Crystal record: Sc8Se3S3 (C2/m)

This crystal was derived from Sc4S3 (Cmmm) by replacing 50% of the S by Se in an ordered pattern.

The geometry is from r2SCAN (VASP, 450 eV cutoff) under symmetry constraints. Values from PBEsol (VASP) and the machine-learned potential MACE-MPA-0 follow a separate relaxation.

Computing times, on virtual CPUs of a shared AMD EPYC server
Method | k-points | One run
r2SCAN (VASP) | 6×6×6 | 3.4 min on 16 CPUs
PBEsol (VASP) | 6×6×6 | 3.6 min on 8 CPUs
MACE-MPA-0 | n/a | under 1 s on 1 CPU
One run is the wall time to compute the 14-atom cell from scratch, at fixed geometry with those k-points, plus any analysis of its bands, orbitals and charges, which differs between methods.

The formation energy's elemental references include the S8 molecule. The density of states is a broadened average over interpolated bands, and can be 20% or more from the value at the Fermi level itself.

data_Sc8Se3S3
_symmetry_space_group_name_H-M 'C2/m'
_symmetry_Int_Tables_number 12
_cell_length_a 12.807
_cell_length_b 7.472
_cell_length_c 7.428
_cell_angle_alpha 90
_cell_angle_beta 125.21
_cell_angle_gamma 90
loop_
_atom_site_label
_atom_site_fract_x
_atom_site_fract_y
_atom_site_fract_z
S1 0.25 0.25 0.5
S2 0 0.5 0.5
Se1 0 0 0.5
Se2 0 0 0
Se3 0 0.5 0
Sc1 0.2563 0 0.2608
Sc2 0.2498 0 0.7429
Sc3 0.0044 0.2587 0.2631

Method | Formation energy (eV/atom) | Volume per atom (Å³) | Bulk modulus (GPa) | Density of states within 0.4 eV of E_F (states/eV per atom)
r2SCAN | −1.647 | 20.74 | n/a | 0.55
PBEsol | −1.550 | 20.09 | n/a | 0.54
MACE-MPA-0 | −1.447 | 20.72 | 73 | n/a

It has no band gap in r2SCAN, and the states at the Fermi level are mainly Sc d. r2SCAN in the program GPAW has no result, as it didn't converge within the allowed steps. PBEsol in the program GPAW has no result, as it didn't converge within the allowed steps.

At 0 K, MACE-MPA-0 finds no imaginary vibration at the zone centre. Its r2SCAN energy of mixing from Sc4S3 and Sc4Se3 in the Cmmm structure is +17 meV/atom.